Li3Cr3FeO8 (P-1)

The starting structure is Materials Project mp-755458.

Method
VASP relaxed the atoms and the lattice in PBE+U, with PBE PAW potentials (Li_sv, O, Cr_pv, Fe_pv), a 520 eV cutoff, Gaussian smearing of 0.05 eV, U = 3.7 eV on Cr d, U = 5.3 eV on Fe d and 5×5×5 k-points along the computed cell's own vectors. r2SCAN was run once at that geometry, with no U, from the same starting spins. Its potential for Cr has the 3p shell in the core. The spins are collinear and spin–orbit coupling is left out, so no moment has an orbital part. An atom's moment is the part within a sphere round it, so the atoms' moments needn't add up to the cell's. In a test, such moments on V to Ni lay typically 0.2 to 0.4 μB from measured ordered moments. In a test, a search of spin orders like the one below ended with antiparallel spins for three in four known antiferromagnets, and with parallel ones for seven in eight ferromagnets.

Computing times, on virtual CPUs of a shared Intel Xeon server
Method | k-points | Work | Runs | Total CPU time
PBE+U (VASP) | 5×5×5 | 1 cell of 15 atoms, relaxed | 8 | 4.4 h
r2SCAN (VASP) | 5×5×5 | 1 cell of 15 atoms, fixed geometry | 1 | 58 min
A total includes any relaxation, mostly from another method's geometry, and further runs for band edges, spin states, other properties or references, whose cells and meshes can differ.

The relaxed crystal lies within 0.1 Å of the higher symmetry C2/m. In a test of crystals so near a higher symmetry, about one in twenty had stopped over 1 meV per atom short of its minimum. The PBE+U formation energy is against the pure elements, each relaxed by the same method but with no U on Cr or Fe. It includes the fitted corrections of Wang et al. (2021) that the Materials Project uses: −0.687 eV for each O, −1.999 eV for each Cr and −2.256 eV for each Fe. In a test on known compounds, such values lay typically 0.05 eV per atom from measured enthalpies, and over 0.18 in one case of ten. It doesn't show whether the crystal is stable against other compounds.

Structure
The crystal is triclinic (P-1). Its 15-atom cell in extended XYZ format, in Å:
15
Lattice="5.107 -2.9348 -0.0023 5.1286 2.9722 -0.015 -3.3988 -0.0228 4.8938" pbc="T T T"
Li 0.854 -1.479 2.446
Li 3.418 0.007 2.438
Li 0.865 1.475 2.439
O 6.749 0.032 1.044
O 2.531 -1.403 3.829
O 2.55 1.396 3.818
O 5.127 0.003 3.778
O 1.709 0.012 1.098
O 4.287 -1.382 1.059
O 4.306 1.417 1.047
O 0.088 -0.018 3.832
Cr 5.118 0.019 -0.009
Cr 2.553 -1.467 -0.001
Cr 2.564 1.486 -0.007
Fe 0 0 0

Spin moments in μB, in the same order of atoms:
PBE+U: 0.00 0.00 0.00 0.02 0.10 0.11 0.10 0.10 0.11 0.10 0.02 −2.05 −2.92 2.91 4.27
r2SCAN: 0.00 0.00 0.00 0.01 0.13 0.12 0.12 0.12 0.12 0.13 0.01 −2.14 −2.78 2.79 4.07

Results
Property | Method and value
Net spin moment of the 15-atom cell | PBE+U gives 3.00 μB, r2SCAN gives 2.80 μB
Formation energy | PBE+U gives −2.198 eV/atom
Volume | PBE+U gives 9.85 Å³ per atom

In PBE+U the state given has antiparallel spins that don't cancel, and a gap at the computed k-points. Its spins started with sizes of 4 μB on Cr and 5 μB on Fe. The crystal was first relaxed from a start with parallel spins, and two other patterns of signs were then tried at that geometry. The lower lay 9 meV per atom of Cr or Fe below the first state, so it was relaxed in its turn and is the one given. The first had parallel spins, with a net moment of 13.00 μB for this cell. So small a difference leaves the true order open. The relaxation kept the symmetry of the atoms and their starting spins. Any distortions of under 0.02 Å were then averaged out. The crystal started in the space group C2/m and ended in P-1. That change may belong to this one state at 0 K, and need not be seen in a sample.